Relaxed structures: Nb2SC

One point defect at a time was put into Nb2SC: C vacancy; S vacancy; C-on-S antisite. The perfect cell has 32 atoms. Its lattice was held, and the atoms relaxed.

A neutral S vacancy in Nb2SC (P63/mmc), 32-atom cell, relaxed in PBEsol (VASP):
{"group": "P-6m2", "cell": {"a": 6.533, "c": 11.559}, "sites": [["C", "2h", "1/3", "2/3", 0.2502], ["C", "6n", 0.3296, 0.1648, 0.2528], ["Nb", "2g", 0, 0, 0.1554], ["Nb", "2i", "2/3", "1/3", 0.3458], ["Nb", "6n", 0.1698, 0.3396, 0.3474], ["Nb", "6n", 0.5021, 0.0043, 0.1526], ["S", "1e", "2/3", "1/3", 0], ["S", "3j", 0.1668, 0.3336, 0], ["S", "3k", 0.0017, 0.5009, 0.5]]}

A neutral C-on-S antisite in Nb2SC (P63/mmc), 32-atom cell, relaxed in PBEsol (VASP):
{"group": "P-6m2", "cell": {"a": 6.533, "c": 11.559}, "sites": [["C", "1f", "2/3", "1/3", 0.5], ["C", "2g", 0, 0, 0.2621], ["C", "6n", 0.5008, 0.0015, 0.2518], ["Nb", "2h", "1/3", "2/3", 0.3476], ["Nb", "2i", "2/3", "1/3", 0.156], ["Nb", "6n", 0.1635, 0.327, 0.1595], ["Nb", "6n", 0.3552, 0.1776, 0.3579], ["S", "1c", "1/3", "2/3", 0], ["S", "3j", 0.3311, 0.1655, 0], ["S", "3k", 0.1689, 0.3378, 0.5]]}
